Orthorhombic PdPtNiSi3 from first principles

This crystal was modelled from CoPtNiSi3 (Pmm2; itself made from NiSi2 by substitution) by replacing Co by Pd.

PBEsol: plane-wave DFT (our DFT code), gave the structure
mBEEF: meta-GGA DFT (VASP), relaxed for itself

Computing times, on virtual CPUs of a shared AMD EPYC server
Method | k-points | One run
PBEsol (our DFT code) | 10×10×7 | 53 s on 1 CPU
mBEEF (VASP) | 10×10×7 | not given
RPA@r2SCAN (VASP) | n/a | not given
One run is the wall time to compute the 6-atom cell from scratch, at fixed geometry with those k-points, plus any analysis of its bands, orbitals and charges, which differs between methods. The RPA's time for a cell covers about twenty starts of its program, on the primitive cell and several k-meshes, which count as one run.

The cell's proportions changed by 39% as it relaxed. A machine-learned potential finds that this structure, once disturbed, distorts and gains at least 50 meV per atom. The properties listed below are for a state with no moment on Ni. mBEEF is a meta-GGA that was fitted to molecules, solids and adsorption together. The density of states is a broadened average over interpolated bands, and can be 20% or more from the value at the Fermi level itself.

The crystal is orthorhombic, Pmm2 (No. 25), with a = 3.133 Å, b = 4.103 Å, c = 6.619 Å. Its sites are Si 1c (1/2, 0, 0.718), 1c (1/2, 0, 0.261), 1b (0, 1/2, 0.820); Pd 1d (1/2, 1/2, 0.540); Ni 1a (0, 0, 0.964); Pt 1b (0, 1/2, 0.197).

Property | Method and value
Formation energy (eV/atom) | PBEsol gives −0.393, mBEEF gives −0.309
Volume per atom (Å³) | PBEsol gives 14.18, mBEEF gives 14.07
Density of states at E_F (states/eV per atom) | PBEsol gives 0.34, mBEEF gives 0.32
Highest phonon at Γ (cm⁻¹) | PBEsol gives 412

It has no band gap in PBEsol. r2SCAN in the program VASP has no result, as it relaxes the crystal to another structure. The hybrid HSE06 in our DFT code has no result, as it relaxes the parent to another structure.

At 0 K, PBEsol finds it unstable against strain. The RPA's numerical error is about 5 meV per atom in a crystal with a clear gap and 15 in one without, or at times three times that, so it doesn't resolve smaller differences. Its formation energies count from magnetic elements whose own energies can be 0.1 to 0.2 eV per atom off. In RPA@r2SCAN (VASP), at the PBEsol geometry and so with some strain energy, this crystal's formation energy from the elements is −0.232 eV/atom.